Relaxed structures: Sr2Cr3As2O2

In Sr2Cr3As2O2, the spins of the Cr atoms were started parallel, alternating in sign from one plane of Cr to the next, or absent. The atoms, the lattice and the sizes of the moments relaxed in each state.

Sr2Cr3As2O2 (I4/mmm), spins ferromagnetic, relaxed in PBEsol (Quantum ESPRESSO):
{"group": "I4/mmm", "cell": {"a": 3.951, "c": 18.607}, "sites": [["As", "4e", 0, 0, 0.1741], ["Cr", "2a", 0, 0, 0], ["Cr", "4d", 0, 0.5, 0.25], ["O", "4c", 0, 0.5, 0], ["Sr", "4e", 0, 0, 0.4105]]}

Sr2Cr3As2O2 (started in I4/mmm), spins alternating (100) planes, relaxed in PBEsol (Quantum ESPRESSO):
{"group": "Immm", "cell": {"a": 3.945, "b": 3.965, "c": 18.524}, "sites": [["As", "4i", 0, 0, 0.1697], ["Cr", "2a", 0, 0, 0], ["Cr", "4j", 0, 0.5, 0.249], ["O", "2b", 0, 0.5, 0.5], ["O", "2d", 0, 0.5, 0], ["Sr", "4i", 0, 0, 0.4103]]}

Sr2Cr3As2O2 (I4/mmm), no spin, relaxed in PBEsol (Quantum ESPRESSO) (doubtful):
{"group": "I4/mmm", "cell": {"a": 3.78, "c": 19.48}, "sites": [["As", "4e", 0, 0, 0.1726], ["Cr", "2a", 0, 0, 0], ["Cr", "4d", 0, 0.5, 0.25], ["O", "4c", 0, 0.5, 0], ["Sr", "4e", 0, 0, 0.4087]]}
